Relaxed structures: Ta2NbCN2

In Ta2NbCN2, every Nb atom was replaced by V or W. Each began in the structure of Ta2NbCN2, and the atoms and the lattice relaxed within its symmetry.

Ta2NbCN2 (Cm), relaxed in r2SCAN (our DFT code):
{"group": "Cm", "cell": {"a": 7.715, "b": 2.976, "c": 5.898, "beta": 102.86}, "sites": [["C", "2a", 0.1121, 0, 0.7791], ["N", "2a", 0.2765, 0.5, 0.4414], ["N", "2a", 0.4445, 0, 0.1127], ["Nb", "2a", 0.0011, 0.5, 0.502], ["Ta", "2a", 0.1665, 0, 0.1661], ["Ta", "2a", 0.3326, 0.5, 0.8321]]}

Ta2NbCN2 (Cm), relaxed in PBEsol (our DFT code):
{"group": "Cm", "cell": {"a": 7.676, "b": 2.959, "c": 5.866, "beta": 102.81}, "sites": [["C", "2a", 0.1119, 0, 0.7787], ["N", "2a", 0.2768, 0.5, 0.442], ["N", "2a", 0.4445, 0, 0.1125], ["Nb", "2a", 0.0009, 0.5, 0.5016], ["Ta", "2a", 0.1664, 0, 0.1666], ["Ta", "2a", 0.3328, 0.5, 0.8319]]}

Ta2NbCN2 (Cm), relaxed in SG4 (VASP):
{"group": "Cm", "cell": {"a": 7.674, "b": 2.958, "c": 5.863, "beta": 102.77}, "sites": [["C", "2a", 0.1117, 0, 0.7782], ["N", "2a", 0.277, 0.5, 0.4422], ["N", "2a", 0.4445, 0, 0.1128], ["Nb", "2a", 0.0009, 0.5, 0.5016], ["Ta", "2a", 0.1665, 0, 0.1667], ["Ta", "2a", 0.3328, 0.5, 0.8319]]}

Ta2VCN2 (Cm), relaxed in PBEsol (our DFT code):
{"group": "Cm", "cell": {"a": 7.519, "b": 2.908, "c": 5.709, "beta": 102.94}, "sites": [["C", "2a", 0.1076, 0, 0.7671], ["N", "2a", 0.2803, 0.5, 0.4442], ["N", "2a", 0.4456, 0, 0.1193], ["Ta", "2a", 0.1672, 0, 0.1747], ["Ta", "2a", 0.332, 0.5, 0.8245], ["V", "2a", 0.0006, 0.5, 0.5036]]}

Ta2VCN2 (Cm), relaxed in SG4 (VASP):
{"group": "Cm", "cell": {"a": 7.523, "b": 2.908, "c": 5.71, "beta": 102.91}, "sites": [["C", "2a", 0.1076, 0, 0.7671], ["N", "2a", 0.2805, 0.5, 0.4441], ["N", "2a", 0.4455, 0, 0.1193], ["Ta", "2a", 0.1671, 0, 0.1747], ["Ta", "2a", 0.332, 0.5, 0.8245], ["V", "2a", 0.0006, 0.5, 0.5036]]}

Ta2WCN2 (Cm), relaxed in PBEsol (our DFT code):
{"group": "Cm", "cell": {"a": 7.638, "b": 2.918, "c": 5.812, "beta": 102.15}, "sites": [["C", "2a", 0.1082, 0, 0.7711], ["N", "2a", 0.2796, 0.5, 0.4447], ["N", "2a", 0.4452, 0, 0.116], ["Ta", "2a", 0.1662, 0, 0.1676], ["Ta", "2a", 0.3338, 0.5, 0.8313], ["W", "2a", 0.0004, 0.5, 0.5026]]}

Ta2WCN2 (Cm), relaxed in SG4 (VASP):
{"group": "Cm", "cell": {"a": 7.642, "b": 2.918, "c": 5.813, "beta": 102.12}, "sites": [["C", "2a", 0.1082, 0, 0.7712], ["N", "2a", 0.2795, 0.5, 0.4446], ["N", "2a", 0.4452, 0, 0.1159], ["Ta", "2a", 0.1662, 0, 0.1675], ["Ta", "2a", 0.3337, 0.5, 0.8313], ["W", "2a", 0.0005, 0.5, 0.5027]]}

Ta2VCN2 (Cm), held on the lattice of Ta2NbCN2, relaxed in r2SCAN (our DFT code):
{"group": "Cm", "cell": {"a": 7.715, "b": 2.976, "c": 5.898, "beta": 102.86}, "sites": [["C", "2a", 0.1079, 0, 0.7687], ["N", "2a", 0.278, 0.5, 0.4435], ["N", "2a", 0.4465, 0, 0.1182], ["Ta", "2a", 0.1678, 0, 0.1739], ["Ta", "2a", 0.332, 0.5, 0.8226], ["V", "2a", 0.001, 0.5, 0.5063]]}

Ta2VCN2 (Cm), held on the lattice of Ta2NbCN2, relaxed in PBEsol (our DFT code):
{"group": "Cm", "cell": {"a": 7.676, "b": 2.959, "c": 5.866, "beta": 102.81}, "sites": [["C", "2a", 0.1078, 0, 0.7683], ["N", "2a", 0.2788, 0.5, 0.4441], ["N", "2a", 0.4462, 0, 0.1185], ["Ta", "2a", 0.1676, 0, 0.1743], ["Ta", "2a", 0.3321, 0.5, 0.8234], ["V", "2a", 0.0008, 0.5, 0.5047]]}

Ta2VCN2 (Cm), held on the lattice of Ta2NbCN2, relaxed in SG4 (VASP):
{"group": "Cm", "cell": {"a": 7.674, "b": 2.958, "c": 5.863, "beta": 102.78}, "sites": [["C", "2a", 0.1078, 0, 0.7684], ["N", "2a", 0.279, 0.5, 0.4441], ["N", "2a", 0.4461, 0, 0.1185], ["Ta", "2a", 0.1676, 0, 0.1742], ["Ta", "2a", 0.3321, 0.5, 0.8234], ["V", "2a", 0.0008, 0.5, 0.5047]]}
